Relaxed structures: W2MoGe2Si4

In W2MoGe2Si4, one Si atom in 12 (next to 2 Ge, 3 Mo, 3 Si and 2 W) was replaced by Al, Zn or Ga. All runs used one cell of 27 atoms, in which the atoms and the lattice relaxed.

Al substituting for Si (next to 2 Ge, 3 Mo, 3 Si and 2 W) in W2MoGe2Si4 (Cm), 1 in 12, relaxed in PBEsol:
27
Lattice="4.8502 1.6178 -3.9868 4.8502 -1.6178 3.9868 0 -9.7141 0.0016" pbc="T T T"
W 4.85 -8.096 -3.974
Mo 4.85 -4.918 -3.968
W 4.85 -1.557 -3.968
Si 1.613 -8.095 -1.314
Si 4.85 -8.092 -1.289
Si 8.087 -8.095 -1.314
Ge 1.611 -4.908 -1.321
Ge 4.85 -4.909 -1.324
Ge 8.089 -4.908 -1.321
Si 1.613 -1.571 -1.299
Si 4.85 -1.575 -1.3
Si 8.088 -1.571 -1.299
Mo 3.213 -6.507 -0.036
Mo 6.487 -6.507 -0.036
W 3.237 -3.18 0.02
W 6.463 -3.18 0.02
W 3.208 -0.024 -0.029
W 6.492 -0.024 -0.029
Si 1.635 -8.145 1.293
Al 4.85 -8.136 1.323
Si 8.066 -8.145 1.293
Ge 1.618 -4.825 1.325
Ge 4.85 -4.839 1.318
Ge 8.083 -4.825 1.325
Si 1.614 -1.605 1.324
Si 4.85 -1.586 1.319
Si 8.086 -1.605 1.324

Zn substituting for Si (next to 2 Ge, 3 Mo, 3 Si and 2 W) in W2MoGe2Si4 (Cm), 1 in 12, relaxed in PBEsol:
27
Lattice="4.8419 1.6149 -3.9966 4.8419 -1.6149 3.9966 0 -9.7007 -0.0001" pbc="T T T"
W 4.842 -8.088 -3.986
Mo 4.842 -4.911 -3.954
W 4.842 -1.552 -3.978
Si 3.231 0.018 -2.662
Si 6.453 0.018 -2.662
Si 4.842 -8.077 -1.264
Ge 4.842 -4.907 -1.329
Si 1.606 -1.57 -1.306
Si 4.842 -1.57 -1.303
Si 8.078 -1.57 -1.306
Mo 3.196 -6.486 -0.043
Mo 6.487 -6.486 -0.043
W 3.231 -3.171 0.02
W 6.453 -3.171 0.02
W 3.191 -0.034 -0.034
W 6.493 -0.034 -0.034
Si 1.639 -8.135 1.295
Zn 4.842 -8.133 1.333
Si 8.045 -8.135 1.295
Ge 1.618 -4.82 1.327
Ge 4.842 -4.843 1.317
Ge 8.065 -4.82 1.327
Si 4.842 -1.574 1.32
Si 3.249 -9.681 2.67
Si 6.435 -9.681 2.67
Ge 3.253 -6.54 2.657
Ge 6.431 -6.54 2.657

Ga substituting for Si (next to 2 Ge, 3 Mo, 3 Si and 2 W) in W2MoGe2Si4 (Cm), 1 in 12, relaxed in PBEsol:
27
Lattice="4.8522 1.6177 -3.9864 4.8522 -1.6177 3.9864 0 -9.7157 0.0006" pbc="T T T"
W 4.852 -8.098 -3.979
Mo 4.852 -4.918 -3.963
W 4.852 -1.559 -3.969
Si 1.618 -8.1 -1.313
Si 4.852 -8.094 -1.299
Si 8.086 -8.1 -1.313
Ge 1.617 -4.904 -1.321
Ge 4.852 -4.91 -1.324
Ge 8.088 -4.904 -1.321
Si 1.613 -1.572 -1.299
Si 4.852 -1.573 -1.299
Si 8.091 -1.572 -1.299
Mo 3.213 -6.509 -0.037
Mo 6.492 -6.509 -0.037
W 3.239 -3.179 0.02
W 6.465 -3.179 0.02
W 3.21 -0.025 -0.026
W 6.494 -0.025 -0.026
Si 1.631 -8.145 1.291
Ga 4.852 -8.137 1.323
Si 8.073 -8.145 1.291
Ge 1.618 -4.825 1.324
Ge 4.852 -4.838 1.317
Ge 8.087 -4.825 1.324
Si 1.616 -1.606 1.323
Si 4.852 -1.592 1.318
Si 8.088 -1.606 1.323
